Trigonal Ca2NiC2 from first principles

The starting structure is a calculated one from the Alexandria database (agm003406808).

How was it computed?
PBEsol: plane-wave DFT (our DFT code), gave the structure
HSE06: hybrid DFT (our DFT code), at the PBEsol geometry
PET-OMat-S: machine-learned potential, relaxed for itself
r2SCAN: meta-GGA DFT (our DFT code), relaxed for itself

Computing times, on virtual CPUs of a shared AMD EPYC server
Method | k-points | One run
PBEsol (our DFT code) | 9×9×7 | 25 s on 1 CPU
r2SCAN (our DFT code) | 9×9×7 | 31 s on 1 CPU
MVS (VASP) | 9×9×7 | not given
HSE06 (our DFT code) | 9×9×7 | 54 s on 4 CPUs
PET-OMat-S | n/a | under 1 s on 1 CPU
PBEsol+DMFT (w2dynamics) | 8×8×8 | not given
One run is the wall time to compute the 5-atom cell from scratch, at fixed geometry with those k-points, plus any analysis of its bands, orbitals and charges, which differs between methods. DMFT's k-points and times are for primitive cells, which can have fewer atoms, and one run covers its bands and all the iterations of its loop.

The properties listed below are for a state with no moment on Ni. The formation energy's elemental references include diamond-cubic C. HSE06 tends to make a metal's bands too wide and its moments too large, so a GGA is often nearer to measurement. The density of states is a broadened average over interpolated bands, and can be 20% or more from the value at the Fermi level itself.

Where are the atoms?
The crystal is trigonal, P-3m1 (No. 164), with a = 4.427 Å, c = 4.943 Å. Its sites are C 2c (0, 0, 0.365); Ca 2d (1/3, 2/3, 0.265); Ni 1a (0, 0, 0).

What does the calculation predict?
Property | PBEsol | HSE06 | PET-OMat-S | r2SCAN
Formation energy (eV/atom) | −0.139 | n/a | −0.210 | −0.231
Volume per atom (Å³) | 16.78 | n/a | 17.43 | 17.14
Bulk modulus (GPa) | 80 | n/a | 75 | 79
Density of states at E_F (states/eV per atom) | 0.53 | 0.40 | n/a | 0.48
Shear modulus (GPa) | 24 | n/a | 33 | 24
Highest phonon at Γ (cm⁻¹) | 1449 | n/a | 1535 | 1441

It has no band gap in PBEsol. It has none in HSE06 either. Dynamical mean-field theory (PBEsol+DMFT in w2dynamics; U = 8.5 eV and J = 0.93 eV on Ni d) describes the paramagnet at 600 K. Such results depend on U and J. The paramagnet is a Fermi liquid. It has a mass enhancement of 1.0 and no large unscreened d moment.

What is known of its stability?
At 0 K, PBEsol finds no imaginary vibration at the zone centre.